Relaxed structures: Rb2Pt4SeS5

In Rb2Pt4SeS5, every Rb atom was replaced by Na, K or Cs. Each began in the structure of Rb2Pt4SeS5, and the atoms and the lattice relaxed within its symmetry.

Na2Pt4SeS5 (Cm), relaxed in PBEsol (GPAW):
{"group": "Cm", "cell": {"a": 11.951, "b": 7.062, "c": 7.115, "beta": 124.35}, "sites": [["Na", "2a", 0.1872, 0, 0.7773], ["Na", "2a", 0.301, 0.5, 0.1919], ["Pt", "2a", 0.4992, 0.5, 0.0019], ["Pt", "2a", 0.4994, 0, 0.0017], ["Pt", "4b", 0.2512, 0.256, 0.5047], ["S", "2a", 0.2569, 0.5, 0.7305], ["S", "4b", 0.0174, 0.2559, 0.2372], ["S", "4b", 0.4839, 0.2457, 0.7695], ["Se", "2a", 0.2514, 0, 0.2736]]}

Na2Pt4SeS5 (Cm), relaxed in r2SCAN (VASP):
{"group": "Cm", "cell": {"a": 12.116, "b": 7.076, "c": 7.115, "beta": 124.5}, "sites": [["Na", "2a", 0.1854, 0, 0.7748], ["Na", "2a", 0.3013, 0.5, 0.192], ["Pt", "2a", 0.4994, 0.5, 0.0022], ["Pt", "2a", 0.4997, 0, 0.0022], ["Pt", "4b", 0.2515, 0.2555, 0.505], ["S", "2a", 0.2585, 0.5, 0.7339], ["S", "4b", 0.0184, 0.2555, 0.2405], ["S", "4b", 0.4833, 0.246, 0.7671], ["Se", "2a", 0.2494, 0, 0.2697]]}

K2Pt4SeS5 (Cm), relaxed in PBEsol (GPAW):
{"group": "Cm", "cell": {"a": 12.421, "b": 7.084, "c": 7.666, "beta": 124.72}, "sites": [["K", "2a", 0.1841, 0, 0.5862], ["K", "2a", 0.3028, 0.5, 0.4207], ["Pt", "2a", 0.4991, 0, 0.9961], ["Pt", "2a", 0.4994, 0.5, 0.9969], ["Pt", "4b", 0.2516, 0.2561, 0.9987], ["S", "2a", 0.2642, 0.5, 0.8072], ["S", "4b", 0.0244, 0.2562, 0.8188], ["S", "4b", 0.4772, 0.2448, 0.1765], ["Se", "2a", 0.2439, 0, 0.2051]]}

K2Pt4SeS5 (Cm), relaxed in r2SCAN (VASP):
{"group": "Cm", "cell": {"a": 12.445, "b": 7.098, "c": 7.741, "beta": 124.16}, "sites": [["K", "2a", 0.1848, 0, 0.5878], ["K", "2a", 0.3016, 0.5, 0.4189], ["Pt", "2a", 0.4992, 0, 0.996], ["Pt", "2a", 0.4995, 0.5, 0.997], ["Pt", "4b", 0.2518, 0.2557, 0.9989], ["S", "2a", 0.2648, 0.5, 0.8078], ["S", "4b", 0.0247, 0.2559, 0.8185], ["S", "4b", 0.4771, 0.245, 0.1767], ["Se", "2a", 0.2429, 0, 0.2043]]}

Cs2Pt4SeS5 (Cm), relaxed in PBEsol (GPAW):
{"group": "Cm", "cell": {"a": 12.458, "b": 7.11, "c": 8.23, "beta": 122.24}, "sites": [["Cs", "2a", 0.1978, 0, 0.5796], ["Cs", "2a", 0.3139, 0.5, 0.4133], ["Pt", "2a", 0.0007, 0, 0.003], ["Pt", "2a", 0.0008, 0.5, 0.0033], ["Pt", "4b", 0.2485, 0.2438, 0.0013], ["S", "2a", 0.2294, 0, 0.1733], ["S", "4b", 0.0291, 0.2553, 0.8412], ["S", "4b", 0.4695, 0.2434, 0.1631], ["Se", "2a", 0.2634, 0.5, 0.8163]]}

Cs2Pt4SeS5 (Cm), relaxed in r2SCAN (VASP):
{"group": "Cm", "cell": {"a": 12.48, "b": 7.127, "c": 8.377, "beta": 121.55}, "sites": [["Cs", "2a", 0.1974, 0, 0.5819], ["Cs", "2a", 0.3123, 0.5, 0.411], ["Pt", "2a", 0.0006, 0.5, 0.0026], ["Pt", "2a", 0.0009, 0, 0.0029], ["Pt", "4b", 0.2486, 0.2442, 0.0014], ["S", "2a", 0.2289, 0, 0.1717], ["S", "4b", 0.0298, 0.255, 0.8423], ["S", "4b", 0.4692, 0.2433, 0.1618], ["Se", "2a", 0.2648, 0.5, 0.8188]]}

K2Pt4SeS5 (Cm), held on the lattice of Rb2Pt4SeS5, relaxed in HSE06 (VASP):
{"group": "Cm", "cell": {"a": 12.429, "b": 7.091, "c": 8.105, "beta": 122.61}, "sites": [["K", "2a", 0.2011, 0, 0.5823], ["K", "2a", 0.3131, 0.5, 0.4087], ["Pt", "2a", 0.0002, 0.5, 0.0031], ["Pt", "2a", 0.0005, 0, 0.0032], ["Pt", "4b", 0.2481, 0.2446, 0.0015], ["S", "2a", 0.2299, 0, 0.1789], ["S", "4b", 0.0265, 0.2536, 0.836], ["S", "4b", 0.4716, 0.245, 0.1687], ["Se", "2a", 0.263, 0.5, 0.8113]]}

K2Pt4SeS5 (Cm), held on the lattice of Rb2Pt4SeS5, relaxed in PBEsol (GPAW):
{"group": "Cm", "cell": {"a": 12.44, "b": 7.096, "c": 7.939, "beta": 123.49}, "sites": [["K", "2a", 0.1868, 0, 0.5907], ["K", "2a", 0.3003, 0.5, 0.4182], ["Pt", "2a", 0.4994, 0.5, 0.9966], ["Pt", "2a", 0.4995, 0, 0.9967], ["Pt", "4b", 0.2516, 0.256, 0.9983], ["S", "2a", 0.2676, 0.5, 0.8162], ["S", "4b", 0.027, 0.2559, 0.8271], ["S", "4b", 0.4746, 0.2454, 0.1682], ["Se", "2a", 0.24, 0, 0.1945]]}

K2Pt4SeS5 (Cm), held on the lattice of Rb2Pt4SeS5, relaxed in r2SCAN (VASP):
{"group": "Cm", "cell": {"a": 12.461, "b": 7.111, "c": 8.028, "beta": 122.96}, "sites": [["K", "2a", 0.2008, 0, 0.5846], ["K", "2a", 0.3122, 0.5, 0.4068], ["Pt", "2a", 0.0004, 0.5, 0.0033], ["Pt", "2a", 0.0006, 0, 0.0032], ["Pt", "4b", 0.2483, 0.2444, 0.0015], ["S", "2a", 0.232, 0, 0.1834], ["S", "4b", 0.0254, 0.2543, 0.8316], ["S", "4b", 0.4729, 0.2444, 0.1732], ["Se", "2a", 0.2608, 0.5, 0.8061]]}
